Relaxed structures: Y2Rh2Zn

The amount of Al in Y2Rh2Zn was varied, by putting it in place of one Zn atom in cells of 30 and 20 atoms. In each cell the atoms and the lattice relaxed.

Y2Rh2Zn (Immm), relaxed in PBEsol:
{"group": "Immm", "cell": {"a": 4.094, "b": 5.781, "c": 8.147}, "sites": [["Rh", "4g", 0, 0.2641, 0], ["Y", "4i", 0, 0, 0.2969], ["Zn", "2b", 0, 0.5, 0.5]]}

Y2Rh2Zn (Immm), relaxed in r2SCAN+D3(BJ)-ATM:
{"group": "Immm", "cell": {"a": 4.1, "b": 5.845, "c": 8.176}, "sites": [["Rh", "4g", 0, 0.2629, 0], ["Y", "4i", 0, 0, 0.2975], ["Zn", "2b", 0, 0.5, 0.5]]}

Y2Rh2Zn (Immm), relaxed in HISS:
{"group": "Immm", "cell": {"a": 4.089, "b": 5.926, "c": 8.165}, "sites": [["Rh", "4g", 0, 0.2611, 0], ["Y", "4i", 0, 0, 0.2979], ["Zn", "2b", 0, 0.5, 0.5]]}

Y2Rh2Zn (Immm), relaxed in HSE06:
{"group": "Immm", "cell": {"a": 4.105, "b": 5.901, "c": 8.188}, "sites": [["Rh", "4g", 0, 0.2629, 0], ["Y", "4i", 0, 0, 0.2975], ["Zn", "2b", 0, 0.5, 0.5]]}

Al substituting for Zn in Y2Rh2Zn (Immm), 16.7% Al, relaxed in r2SCAN:
{"group": "C2/m", "cell": {"a": 9.221, "b": 17.589, "c": 8.196, "beta": 116.39}, "sites": [["Al", "2c", 0, 0, 0.5], ["Rh", "8j", 0.0001, 0.4204, 0.2501], ["Rh", "8j", 0.0003, 0.0859, 0.7449], ["Rh", "8j", 0.0013, 0.2448, 0.7508], ["Y", "4i", 0.2001, 0.5, 0.0971], ["Y", "4i", 0.2002, 0.5, 0.603], ["Y", "8j", 0.2026, 0.1671, 0.1015], ["Y", "8j", 0.2028, 0.1664, 0.6012], ["Zn", "2a", 0, 0, 0], ["Zn", "4g", 0, 0.3326, 0], ["Zn", "4h", 0, 0.3326, 0.5]]}

Al substituting for Zn in Y2Rh2Zn (Immm), 16.7% Al, relaxed in PBEsol:
{"group": "C2/m", "cell": {"a": 9.153, "b": 17.335, "c": 8.173, "beta": 116.53}, "sites": [["Al", "2c", 0, 0, 0.5], ["Rh", "8j", 0.0003, 0.0865, 0.7454], ["Rh", "8j", 0.0006, 0.4208, 0.2503], ["Rh", "8j", 0.0014, 0.2445, 0.7507], ["Y", "4i", 0.2007, 0.5, 0.097], ["Y", "4i", 0.2008, 0.5, 0.6036], ["Y", "8j", 0.2031, 0.1671, 0.1017], ["Y", "8j", 0.2035, 0.1666, 0.6015], ["Zn", "2a", 0, 0, 0], ["Zn", "4g", 0, 0.3326, 0], ["Zn", "4h", 0, 0.3327, 0.5]]}

Al substituting for Zn in Y2Rh2Zn (Immm), 16.7% Al, relaxed in r2SCAN+D3(BJ)-ATM:
{"group": "C2/m", "cell": {"a": 9.188, "b": 17.532, "c": 8.173, "beta": 116.41}, "sites": [["Al", "2a", 0, 0, 0], ["Rh", "8j", 0.0001, 0.4204, 0.7501], ["Rh", "8j", 0.0003, 0.086, 0.245], ["Rh", "8j", 0.0012, 0.2449, 0.2506], ["Y", "4i", 0.2001, 0.5, 0.5971], ["Y", "4i", 0.2002, 0.5, 0.103], ["Y", "8j", 0.2025, 0.1671, 0.6014], ["Y", "8j", 0.2028, 0.1665, 0.1012], ["Zn", "2c", 0, 0, 0.5], ["Zn", "4g", 0, 0.3327, 0], ["Zn", "4h", 0, 0.3325, 0.5]]}

Al substituting for Zn in Y2Rh2Zn (Immm), 16.7% Al, relaxed in HISS:
{"group": "C2/m", "cell": {"a": 9.178, "b": 17.782, "c": 8.13, "beta": 116.27}, "sites": [["Al", "2a", 0, 0, 0], ["Rh", "8j", 0.0003, 0.0847, 0.242], ["Rh", "8j", 0.0005, 0.4199, 0.2502], ["Rh", "8j", 0.0013, 0.2449, 0.2507], ["Y", "4i", 0.1995, 0.5, 0.5972], ["Y", "4i", 0.1996, 0.5, 0.1025], ["Y", "8j", 0.202, 0.1671, 0.6011], ["Y", "8j", 0.2025, 0.1664, 0.1012], ["Zn", "2c", 0, 0, 0.5], ["Zn", "4g", 0, 0.3325, 0], ["Zn", "4h", 0, 0.3324, 0.5]]}

Al substituting for Zn in Y2Rh2Zn (Immm), 16.7% Al, relaxed in HSE06:
{"group": "C2/m", "cell": {"a": 9.2, "b": 17.703, "c": 8.17, "beta": 116.34}, "sites": [["Al", "2c", 0, 0, 0.5], ["Rh", "8j", 0.0003, 0.4204, 0.75], ["Rh", "8j", 0.0004, 0.0853, 0.7426], ["Rh", "8j", 0.0014, 0.2444, 0.7509], ["Y", "4i", 0.2, 0.5, 0.0974], ["Y", "4i", 0.2001, 0.5, 0.6027], ["Y", "8j", 0.2024, 0.1672, 0.1014], ["Y", "8j", 0.2028, 0.1663, 0.6013], ["Zn", "2a", 0, 0, 0], ["Zn", "4g", 0, 0.3325, 0], ["Zn", "4h", 0, 0.3324, 0.5]]}

Al substituting for Zn in Y2Rh2Zn (Immm), 25% Al, relaxed in r2SCAN:
{"group": "Fmmm", "cell": {"a": 8.207, "b": 11.712, "c": 16.54}, "sites": [["Al", "4b", 0, 0, 0.5], ["Rh", "16m", 0, 0.1189, 0.2508], ["Rh", "16o", 0.2446, 0.1292, 0.5], ["Y", "16m", 0, 0.2489, 0.399], ["Y", "16n", 0.2466, 0, 0.1498], ["Zn", "4a", 0, 0, 0], ["Zn", "8f", 0.25, 0.25, 0.25]]}

Al substituting for Zn in Y2Rh2Zn (Immm), 25% Al, relaxed in PBEsol:
{"group": "Fmmm", "cell": {"a": 8.18, "b": 11.547, "c": 16.402}, "sites": [["Al", "4b", 0, 0, 0.5], ["Rh", "16m", 0, 0.1183, 0.2512], ["Rh", "16o", 0.245, 0.13, 0.5], ["Y", "16m", 0, 0.2491, 0.3986], ["Y", "16n", 0.2462, 0, 0.1495], ["Zn", "4a", 0, 0, 0], ["Zn", "8f", 0.25, 0.25, 0.25]]}

Al substituting for Zn in Y2Rh2Zn (Immm), 25% Al, relaxed in r2SCAN+D3(BJ)-ATM:
{"group": "Fmmm", "cell": {"a": 8.185, "b": 11.674, "c": 16.475}, "sites": [["Al", "4b", 0, 0, 0.5], ["Rh", "16m", 0, 0.1189, 0.2509], ["Rh", "16o", 0.2448, 0.1293, 0.5], ["Y", "16m", 0, 0.2489, 0.3989], ["Y", "16n", 0.2465, 0, 0.1498], ["Zn", "4a", 0, 0, 0], ["Zn", "8f", 0.25, 0.25, 0.25]]}

Al substituting for Zn in Y2Rh2Zn (Immm), 25% Al, relaxed in HISS:
{"group": "Fmmm", "cell": {"a": 8.161, "b": 11.823, "c": 16.458}, "sites": [["Al", "4b", 0, 0, 0.5], ["Rh", "16m", 0, 0.1197, 0.2507], ["Rh", "16o", 0.2424, 0.1277, 0.5], ["Y", "16m", 0, 0.2484, 0.399], ["Y", "16n", 0.2467, 0, 0.15], ["Zn", "4a", 0, 0, 0], ["Zn", "8f", 0.25, 0.25, 0.25]]}

Al substituting for Zn in Y2Rh2Zn (Immm), 25% Al, relaxed in HSE06:
{"group": "Fmmm", "cell": {"a": 8.194, "b": 11.773, "c": 16.496}, "sites": [["Al", "4b", 0, 0, 0.5], ["Rh", "16m", 0, 0.1189, 0.2508], ["Rh", "16o", 0.2426, 0.1285, 0.5], ["Y", "16m", 0, 0.2484, 0.399], ["Y", "16n", 0.2467, 0, 0.1498], ["Zn", "4a", 0, 0, 0], ["Zn", "8f", 0.25, 0.25, 0.25]]}
